Magnetic moments of CoInF5 (Cmcm)

The starting structure is that of MnAlF5 (Cmcm), with Mn replaced by Co, and Al replaced by In.

VASP relaxed the atoms and the lattice in PBE+U, with PBE PAW potentials (F, Co, In_d), a 520 eV cutoff, Gaussian smearing of 0.05 eV, U = 3.32 eV on Co d and 4×3×2 k-points along the computed cell's own vectors. r2SCAN was run once at that geometry, with no U, from the same starting spins. The spins are collinear and spin–orbit coupling is left out, so no moment has an orbital part. An atom's moment is the part within a sphere round it, so the atoms' moments needn't add up to the cell's. In a test, such moments on V to Ni lay typically 0.2 to 0.4 μB from measured ordered moments. In a test, a search of spin orders like the one below ended with antiparallel spins for three in four known antiferromagnets, and with parallel ones for seven in eight ferromagnets.

Computing times, on virtual CPUs of a shared Intel Xeon server
Method | k-points | Work | Runs | Total CPU time
PBE+U (VASP) | 4×3×2 | 1 cell of 28 atoms, relaxed | 8 | 29 h
r2SCAN (VASP) | 4×3×2 | 1 cell of 28 atoms, fixed geometry | 1 | 3.3 h
A total includes any relaxation, mostly from another method's geometry, and further runs for band edges, spin states, other properties or references, whose cells and meshes can differ.

A machine-learned potential finds that the relaxed structure, once disturbed, distorts and gains about 57 meV per atom or more. The PBE+U formation energy is against the pure elements, each relaxed by the same method but with no U on Co. It includes the fitted corrections of Wang et al. (2021) that the Materials Project uses: −0.462 eV for each F and −1.638 eV for each Co. In a test on known compounds, such values lay typically 0.05 eV per atom from measured enthalpies, and over 0.18 in one case of ten. It doesn't show whether the crystal is stable against other compounds.

Net spin moment of the 28-atom cell: PBE+U gives 0.00 μB, r2SCAN gives 0.00 μB
Formation energy: PBE+U gives −2.529 eV/atom
Volume: PBE+U gives 15.26 Å³ per atom

In PBE+U the state given has antiparallel spins that cancel, and a gap at the computed k-points. Its spins started with sizes of 4 μB on Co. The cell was doubled to hold this order. The crystal was first relaxed from a start with parallel spins, and two other patterns of signs were then tried at that geometry. The lower lay 4 meV per atom of Co below the first state, so it was relaxed in its turn and is the one given. The first had parallel spins, with a net moment of 12.00 μB for this cell. So small a difference leaves the true order open. The relaxation kept the symmetry of the atoms and their starting spins. Any distortions of under 0.02 Å were then averaged out.

The crystal is orthorhombic (Cmcm). Its 28-atom cell in JSON:
{"lattice_angstrom": [[1.988, -5.2477, 0.0], [5.9639, 5.2477, 0.0], [0.0, 0.0, 10.2378]], "species": ["F", "F", "F", "F", "F", "F", "F", "F", "F", "F", "F", "F", "F", "F", "F", "F", "F", "F", "F", "F", "Co", "Co", "Co", "Co", "In", "In", "In", "In"], "fractional": [[0.4968, 0.1677, 0.75], [0.0032, 0.3323, 0.25], [0.8918, 0.0361, 0.0948], [0.6082, 0.4639, 0.9052], [0.4716, 0.1761, 0.3892], [0.0284, 0.3239, 0.6108], [0.0284, 0.3239, 0.8892], [0.4716, 0.1761, 0.1108], [0.8918, 0.0361, 0.4052], [0.6082, 0.4639, 0.5948], [0.9968, 0.6677, 0.75], [0.5032, 0.8323, 0.25], [0.3918, 0.5361, 0.0948], [0.1082, 0.9639, 0.9052], [0.9716, 0.6761, 0.3892], [0.5284, 0.8239, 0.6108], [0.5284, 0.8239, 0.8892], [0.9716, 0.6761, 0.1108], [0.3918, 0.5361, 0.4052], [0.1082, 0.9639, 0.5948], [0.25, 0.25, 0.0], [0.25, 0.25, 0.5], [0.75, 0.75, 0.0], [0.75, 0.75, 0.5], [0.8099, 0.3967, 0.75], [0.6901, 0.1033, 0.25], [0.3099, 0.8967, 0.75], [0.1901, 0.6033, 0.25]]}

Spin moments in μB, in the same order of atoms:
PBE+U: 0.00 0.00 0.00 0.00 −0.03 −0.03 0.03 0.03 0.00 0.00 0.00 0.00 0.00 0.00 0.03 0.03 −0.03 −0.03 0.00 0.00 2.81 −2.81 −2.81 2.81 0.00 0.00 0.00 0.00
r2SCAN: 0.00 0.00 0.00 0.00 −0.03 −0.03 0.03 0.03 0.00 0.00 0.00 0.00 0.00 0.00 0.03 0.03 −0.03 −0.03 0.00 0.00 2.78 −2.78 −2.78 2.78 0.00 0.00 0.00 0.00